Relaxed structures: Hf19TiN8

A second Ti atom was put on Hf sites at different distances from the first, in Ti-doped Hf5N2. All runs used one cell of 28 atoms, in which the atoms and the lattice relaxed.

Hf19TiN8 (P1), relaxed in r2SCAN:
28
Lattice="7.0947 -2.7509 0.0029 -1.5341 5.4849 5.8994 -1.5089 -5.4536 5.8767" pbc="T T T"
Hf -0.357 -0.45 1.467
N 1.707 -1.296 1.751
Hf 3.668 -2.32 2.108
Hf 4.842 -5.071 3.15
Hf 4.818 0.402 3.152
Hf 1.912 -0.389 3.748
N 3.89 -1.381 4.107
Hf 5.947 -2.272 4.419
N 0.908 1.356 4.732
N 0.925 -4.138 4.753
Hf 2.892 -3.144 5.073
Hf 2.9 2.326 5.079
Hf -0.013 -2.358 5.694
Hf -0.008 3.163 5.694
Hf 4.055 -5.865 6.09
Hf 4.07 -0.395 6.103
Ti 1.195 -5.04 6.68
Hf 1.14 0.414 6.715
N 3.102 -4.101 7.047
N 3.133 1.389 7.066
Hf 5.184 -3.206 7.365
N 0.151 -1.348 7.669
Hf 2.137 -2.337 8.014
Hf -0.788 -3.116 8.627
Hf -0.775 2.362 8.632
Hf 0.376 -0.39 9.665
N 2.371 -1.369 10
Hf -2.659 0.501 10.308

Hf19TiN8 (P1), relaxed in PBEsol:
28
Lattice="7.045 -2.7292 -0.0037 -1.5296 5.4399 5.8644 -1.5017 -5.4054 5.8394" pbc="T T T"
Hf -0.354 -0.437 1.455
N 1.695 -1.28 1.735
Hf 3.642 -2.298 2.087
Hf 4.814 -5.029 3.128
Hf 4.786 0.396 3.132
Hf 1.898 -0.385 3.725
N 3.862 -1.373 4.08
Hf 5.901 -2.263 4.386
N 0.911 -4.107 4.722
N 0.893 1.342 4.701
Hf 2.867 -3.117 5.035
Hf 2.874 2.306 5.041
Hf -0.024 -2.337 5.655
Hf -0.019 3.136 5.654
Hf 4.028 -5.814 6.049
Hf 4.043 -0.391 6.064
Ti 1.181 -4.996 6.636
Hf 1.128 0.413 6.674
N 3.074 -4.065 7
N 3.109 1.381 7.02
Hf 5.139 -3.17 7.312
N 0.14 -1.33 7.62
Hf 2.113 -2.316 7.958
Hf -0.795 -3.088 8.567
Hf -0.781 2.348 8.577
Hf 0.366 -0.386 9.606
N 2.349 -1.357 9.933
Hf -2.65 0.49 10.246

Hf9TiN4 (P-1), close pair, relaxed in r2SCAN:
{"group": "P-1", "cell": {"a": 7.6, "b": 8.103, "c": 8.191, "alpha": 96.2, "beta": 114.68, "gamma": 94.04}, "sites": [["Hf", "2i", 0.0022, 0.9183, 0.6684], ["Hf", "2i", 0.0039, 0.5859, 0.8352], ["Hf", "2i", 0.2015, 0.7805, 0.2472], ["Hf", "2i", 0.2064, 0.6062, 0.5727], ["Hf", "2i", 0.2074, 0.2819, 0.7496], ["Hf", "2i", 0.2083, 0.101, 0.0693], ["Hf", "2i", 0.4053, 0.3188, 0.4586], ["Hf", "2i", 0.4066, 0.9957, 0.6366], ["Hf", "2i", 0.4068, 0.4949, 0.1342], ["N", "2i", 0.2996, 0.5469, 0.3492], ["N", "2i", 0.3007, 0.0495, 0.3524], ["N", "2i", 0.3052, 0.5587, 0.8572], ["N", "2i", 0.3083, 0.0452, 0.8544], ["Ti", "2i", 0.4129, 0.8251, 0.9595]]}

Hf9TiN4 (P-1), close pair, relaxed in PBEsol:
{"group": "P-1", "cell": {"a": 7.547, "b": 8.04, "c": 8.138, "alpha": 96.43, "beta": 114.72, "gamma": 93.94}, "sites": [["Hf", "2i", 0.0024, 0.9173, 0.6675], ["Hf", "2i", 0.0043, 0.5875, 0.836], ["Hf", "2i", 0.2001, 0.7805, 0.2467], ["Hf", "2i", 0.2053, 0.6059, 0.5718], ["Hf", "2i", 0.207, 0.2824, 0.7501], ["Hf", "2i", 0.2072, 0.1004, 0.0689], ["Hf", "2i", 0.4059, 0.3187, 0.4589], ["Hf", "2i", 0.4071, 0.4949, 0.1345], ["Hf", "2i", 0.4073, 0.9959, 0.637], ["N", "2i", 0.2986, 0.5462, 0.3484], ["N", "2i", 0.3, 0.0497, 0.3528], ["N", "2i", 0.3051, 0.5598, 0.8574], ["N", "2i", 0.3079, 0.0449, 0.854], ["Ti", "2i", 0.4133, 0.825, 0.9591]]}

Hf9TiN4 (P-1), middle pair, relaxed in r2SCAN:
{"group": "P-1", "cell": {"a": 7.604, "b": 8.099, "c": 8.185, "alpha": 96.33, "beta": 114.57, "gamma": 94.04}, "sites": [["Hf", "2i", 0.0005, 0.6668, 0.4162], ["Hf", "2i", 0.0023, 0.836, 0.0849], ["Hf", "2i", 0.2035, 0.0299, 0.4992], ["Hf", "2i", 0.2043, 0.3484, 0.3181], ["Hf", "2i", 0.2051, 0.5328, 0.9996], ["Hf", "2i", 0.2102, 0.856, 0.8236], ["Hf", "2i", 0.4062, 0.2415, 0.8852], ["Hf", "2i", 0.4081, 0.7509, 0.3863], ["Hf", "2i", 0.4085, 0.5699, 0.7085], ["N", "2i", 0.3011, 0.2991, 0.6028], ["N", "2i", 0.3013, 0.2918, 0.0999], ["N", "2i", 0.3044, 0.8095, 0.1072], ["N", "2i", 0.3062, 0.7994, 0.6034], ["Ti", "2i", 0.4104, 0.073, 0.2092]]}

Hf9TiN4 (P-1), middle pair, relaxed in PBEsol:
{"group": "P-1", "cell": {"a": 7.551, "b": 8.037, "c": 8.134, "alpha": 96.5, "beta": 114.67, "gamma": 93.94}, "sites": [["Hf", "2i", 0.0009, 0.666, 0.4159], ["Hf", "2i", 0.0027, 0.8371, 0.0854], ["Hf", "2i", 0.2023, 0.0302, 0.4983], ["Hf", "2i", 0.2031, 0.3485, 0.3175], ["Hf", "2i", 0.2043, 0.5331, 0.9995], ["Hf", "2i", 0.2092, 0.8561, 0.823], ["Hf", "2i", 0.4061, 0.2411, 0.885], ["Hf", "2i", 0.409, 0.7511, 0.387], ["Hf", "2i", 0.409, 0.57, 0.7088], ["N", "2i", 0.3003, 0.2996, 0.6029], ["N", "2i", 0.3005, 0.291, 0.0991], ["N", "2i", 0.3045, 0.8102, 0.1074], ["N", "2i", 0.306, 0.7995, 0.6032], ["Ti", "2i", 0.4107, 0.0729, 0.2089]]}

Hf9TiN4 (P1), far pair, relaxed in r2SCAN:
28
Lattice="7.0887 -2.7341 0.0039 -1.527 5.4643 5.9076 -1.498 -5.3976 5.8528" pbc="T T T"
Hf -0.368 -0.433 1.476
N 1.709 -1.28 1.75
Hf 3.66 -2.334 2.116
Hf 0.732 -3.063 2.739
Hf 4.823 0.386 3.149
Hf 1.926 -0.364 3.745
N 3.901 -1.383 4.106
Hf -1.134 0.437 4.412
N 0.918 -4.088 4.735
N 0.913 1.359 4.738
Hf 2.886 -3.1 5.067
Hf 2.911 2.34 5.094
Hf -0.013 -2.315 5.696
Hf -0.006 3.148 5.71
Hf 4.078 -5.782 6.032
Hf 4.081 -0.376 6.108
Ti 1.205 -4.995 6.659
Hf 1.156 0.43 6.713
N 3.112 -4.056 7.034
N 3.144 1.373 7.102
Hf 5.191 -3.148 7.358
N 0.167 -1.311 7.664
Hf 2.152 -2.296 8.005
Hf -0.774 -3.061 8.625
Ti 3.283 0.389 8.974
Hf 0.406 -0.333 9.645
N 2.398 -1.291 9.959
Hf 4.434 -2.2 10.29

Hf9TiN4 (P1), far pair, relaxed in PBEsol:
28
Lattice="7.0392 -2.7143 -0.0049 -1.5245 5.4223 5.872 -1.4919 -5.3509 5.8136" pbc="T T T"
Hf -0.365 -0.425 1.466
N 1.696 -1.266 1.734
Hf 3.635 -2.312 2.096
Hf 0.721 -3.036 2.715
Hf 4.792 0.385 3.13
Hf 1.912 -0.359 3.72
N 3.873 -1.371 4.078
Hf -1.133 0.43 4.386
N 0.905 -4.058 4.703
N 0.897 1.347 4.706
Hf 2.859 -3.075 5.027
Hf 2.884 2.323 5.057
Hf -0.025 -2.295 5.65
Hf -0.019 3.124 5.666
Hf 4.051 -5.734 5.991
Hf 4.052 -0.373 6.07
Ti 1.193 -4.954 6.61
Hf 1.142 0.429 6.671
N 3.084 -4.02 6.983
N 3.117 1.366 7.054
Hf 5.145 -3.115 7.302
N 0.152 -1.295 7.61
Hf 2.124 -2.276 7.946
Hf -0.785 -3.034 8.56
Ti 3.257 0.386 8.916
Hf 0.392 -0.329 9.581
N 2.374 -1.277 9.887
Hf 4.391 -2.186 10.216
